Relaxed structures: PdCu7

The amount of Cd in PdCu7 was varied, by putting it in place of one Cu atom (site 4 of 4) in cells of 32, 16 and 8 atoms. In each cell the atoms and the lattice relaxed.

Cd substituting for Cu (site 4 of 4) in PdCu7 (Pmmm), 3.57% Cd, relaxed in LDA (VASP):
{"group": "Fmmm", "cell": {"a": 10.299, "b": 10.44, "c": 13.868}, "sites": [["Cd", "4b", 0, 0, 0.5], ["Cu", "4a", 0, 0, 0], ["Cu", "8c", 0, 0.25, 0.25], ["Cu", "8d", 0.25, 0, 0.25], ["Cu", "8f", 0.25, 0.25, 0.25], ["Cu", "8h", 0, 0.2426, 0], ["Cu", "8i", 0, 0, 0.2521], ["Cu", "32p", 0.1216, 0.1243, 0.1301], ["Cu", "32p", 0.1263, 0.129, 0.3684], ["Pd", "8e", 0.25, 0.25, 0], ["Pd", "8g", 0.2439, 0, 0]]}

Cd substituting for Cu (site 4 of 4) in PdCu7 (Pmmm), 7.14% Cd, relaxed in LDA (VASP):
{"group": "Fmmm", "cell": {"a": 5.259, "b": 10.385, "c": 13.913}, "sites": [["Cd", "4a", 0, 0, 0], ["Cu", "4b", 0, 0, 0.5], ["Cu", "8c", 0, 0.25, 0.25], ["Cu", "8i", 0, 0, 0.2485], ["Cu", "32p", 0.2446, 0.1254, 0.3671], ["Pd", "8h", 0, 0.2443, 0.5]]}

Cd substituting for Cu (site 4 of 4) in PdCu7 (Pmmm), 14.3% Cd, relaxed in LDA (VASP):
8
Lattice="2.701 0 0 0 5.345 0 0 0 6.8378" pbc="T T T"
Cu 0 0 0
Cu 0 2.673 0
Cu 1.351 1.375 1.547
Cu 1.351 3.97 1.547
Cd 0 0 3.419
Pd 0 2.673 3.419
Cu 1.351 1.375 5.291
Cu 1.351 3.97 5.291
